Crystal record: Mo4S5SeTe2 (Cm)

The starting structure is that of MoS2 (P6_3/mmc), with 1/8 of the S replaced by Se and 1/4 of the S replaced by Te in one ordered arrangement.

Method
The geometry is from rev-vdW-DF2 (Quantum ESPRESSO, 40 Ry cutoff) under symmetry constraints. Single-point runs followed with the hybrid PBE0@PBE (GPAW) and SCAN (VASP).

Computing times, on virtual CPUs of a shared server
Method | k-points | One run
rev-vdW-DF2 (Quantum ESPRESSO) | 7×4×7 | 7.8 min on 8 CPUs
SCAN (VASP) | 7×4×7 | not given
PBE0@PBE (GPAW) | 4×3×4 | not given
One run is the wall time to compute the 12-atom cell from scratch, at fixed geometry with those k-points, plus any analysis of its bands, orbitals and charges, which differs between methods.

The PBE0@PBE k-mesh misses a band edge, which was reached by a step of 0.21 eV along the rev-vdW-DF2 bands. Spin-orbit coupling is left out of the properties listed below, though the crystal holds Te. The formation energy's elemental references include the S8 molecule.

Structure
{"space_group": "Cm (No. 8)", "abc_angstrom": [26.754, 3.278, 5.644], "angles": [90, 101.29, 90], "sites": [["S", "2a", 0.1843, 0, 0.8574], ["S", "2a", 0.3151, 0, 0.6388], ["S", "2a", 0.4338, 0, 0.7491], ["S", "2a", 0.6857, 0, 0.3623], ["S", "2a", 0.5682, 0, 0.2502], ["Se", "2a", 0.0617, 0, 0.7468], ["Mo", "2a", 0.3745, 0, 0.0157], ["Mo", "2a", 0.1264, 0, 0.4688], ["Mo", "2a", 0.8745, 0, 0.5416], ["Mo", "2a", 0.6268, 0, 0.9752], ["Te", "2a", 0.802, 0, 0.13], ["Te", "2a", 0.947, 0, 0.2642]]}

Properties
Property | Method and value
Band gap (eV) | rev-vdW-DF2 gives 0.62, PBE0@PBE gives 1.82, SCAN gives 0.66
Formation energy (eV/atom) | rev-vdW-DF2 gives −0.765
Volume per atom (Å³) | rev-vdW-DF2 gives 20.23
Harmonic-mean electron mass (m_e) | SCAN gives 0.638

In rev-vdW-DF2 the gap is indirect; the conduction edge is mainly Mo d.